Relaxed structures: ZnGeO3

A uniaxial stress strained ZnGeO3 along [010]. Positive strain is tensile. Indices refer to the conventional cell of the ordered crystal (Amm2). The atoms and the rest of the lattice relaxed, so that the only stress is the imposed one.

ZnGeO3 (Amm2), relaxed in LDA (SIESTA):
{"group": "Amm2", "cell": {"a": 3.011, "b": 5.525, "c": 8.247}, "sites": [["Ge", "2b", 0.5, 0, 0.6326], ["O", "2a", 0, 0, 0.7558], ["O", "4e", 0.5, 0.2329, 0.0219], ["Zn", "2a", 0, 0, 0.0069]]}

ZnGeO3 (Amm2), +1% uniaxial strain along [010], relaxed in r2SCAN (VASP):
{"group": "Amm2", "cell": {"a": 3.009, "b": 5.636, "c": 8.435}, "sites": [["Ge", "2b", 0.5, 0, 0.6316], ["O", "2a", 0, 0, 0.7515], ["O", "4e", 0.5, 0.2356, 0.0274], ["Zn", "2a", 0, 0, 0.0011]]}

ZnGeO3 (Amm2), +1% uniaxial strain along [010], relaxed in PBEsol (Quantum ESPRESSO):
{"group": "Amm2", "cell": {"a": 3.008, "b": 5.621, "c": 8.456}, "sites": [["Ge", "2b", 0.5, 0, 0.6316], ["O", "2a", 0, 0, 0.7524], ["O", "4e", 0.5, 0.2348, 0.0266], ["Zn", "2a", 0, 0, 0.0017]]}

ZnGeO3 (Amm2), +1% uniaxial strain along [010], relaxed in LDA (SIESTA):
{"group": "Amm2", "cell": {"a": 3.006, "b": 5.581, "c": 8.198}, "sites": [["Ge", "2b", 0.5, 0, 0.6313], ["O", "2a", 0, 0, 0.7553], ["O", "4e", 0.5, 0.2326, 0.0223], ["Zn", "2a", 0, 0, 0.0078]]}

ZnGeO3 (Amm2), +2% uniaxial strain along [010], relaxed in r2SCAN (VASP):
{"group": "Amm2", "cell": {"a": 3.006, "b": 5.692, "c": 8.378}, "sites": [["Ge", "2b", 0.5, 0, 0.6304], ["O", "2a", 0, 0, 0.7512], ["O", "4e", 0.5, 0.2356, 0.0275], ["Zn", "2a", 0, 0, 0.0024]]}

ZnGeO3 (Amm2), +2% uniaxial strain along [010], relaxed in PBEsol (Quantum ESPRESSO):
{"group": "Amm2", "cell": {"a": 3.004, "b": 5.676, "c": 8.406}, "sites": [["Ge", "2b", 0.5, 0, 0.6304], ["O", "2a", 0, 0, 0.7521], ["O", "4e", 0.5, 0.2347, 0.027], ["Zn", "2a", 0, 0, 0.0026]]}

ZnGeO3 (Amm2), +2% uniaxial strain along [010], relaxed in LDA (SIESTA):
{"group": "Amm2", "cell": {"a": 3.002, "b": 5.636, "c": 8.15}, "sites": [["Ge", "2b", 0.5, 0, 0.6299], ["O", "2a", 0, 0, 0.755], ["O", "4e", 0.5, 0.2324, 0.0227], ["Zn", "2a", 0, 0, 0.0087]]}

ZnGeO3 (Amm2), +3% uniaxial strain along [010], relaxed in r2SCAN (VASP):
{"group": "Amm2", "cell": {"a": 3.002, "b": 5.747, "c": 8.329}, "sites": [["Ge", "2b", 0.5, 0, 0.6292], ["O", "2a", 0, 0, 0.7509], ["O", "4e", 0.5, 0.2357, 0.0279], ["Zn", "2a", 0, 0, 0.0032]]}

ZnGeO3 (Amm2), +3% uniaxial strain along [010], relaxed in PBEsol (Quantum ESPRESSO):
{"group": "Amm2", "cell": {"a": 3.0, "b": 5.732, "c": 8.358}, "sites": [["Ge", "2b", 0.5, 0, 0.6292], ["O", "2a", 0, 0, 0.7518], ["O", "4e", 0.5, 0.2348, 0.0273], ["Zn", "2a", 0, 0, 0.0034]]}

ZnGeO3 (Amm2), +3% uniaxial strain along [010], relaxed in LDA (SIESTA):
{"group": "Amm2", "cell": {"a": 2.997, "b": 5.691, "c": 8.102}, "sites": [["Ge", "2b", 0.5, 0, 0.6286], ["O", "2a", 0, 0, 0.7546], ["O", "4e", 0.5, 0.2323, 0.0231], ["Zn", "2a", 0, 0, 0.0096]]}

ZnGeO3 (Amm2), +3% uniaxial strain along [010], other dimensions held, relaxed in r2SCAN (VASP):
{"group": "Amm2", "cell": {"a": 3.012, "b": 5.747, "c": 8.49}, "sites": [["Ge", "2b", 0.5, 0, 0.6297], ["O", "2a", 0, 0, 0.7499], ["O", "4e", 0.5, 0.2357, 0.0293], ["Zn", "2a", 0, 0, 0.0009]]}

ZnGeO3 (Amm2), +3% uniaxial strain along [010], other dimensions held, relaxed in PBEsol (Quantum ESPRESSO):
{"group": "Amm2", "cell": {"a": 3.012, "b": 5.732, "c": 8.504}, "sites": [["Ge", "2b", 0.5, 0, 0.6297], ["O", "2a", 0, 0, 0.7507], ["O", "4e", 0.5, 0.2348, 0.0285], ["Zn", "2a", 0, 0, 0.0016]]}

ZnGeO3 (Amm2), +3% uniaxial strain along [010], other dimensions held, relaxed in LDA (SIESTA):
{"group": "Amm2", "cell": {"a": 3.011, "b": 5.691, "c": 8.247}, "sites": [["Ge", "2b", 0.5, 0, 0.6292], ["O", "2a", 0, 0, 0.7538], ["O", "4e", 0.5, 0.2323, 0.0247], ["Zn", "2a", 0, 0, 0.0067]]}
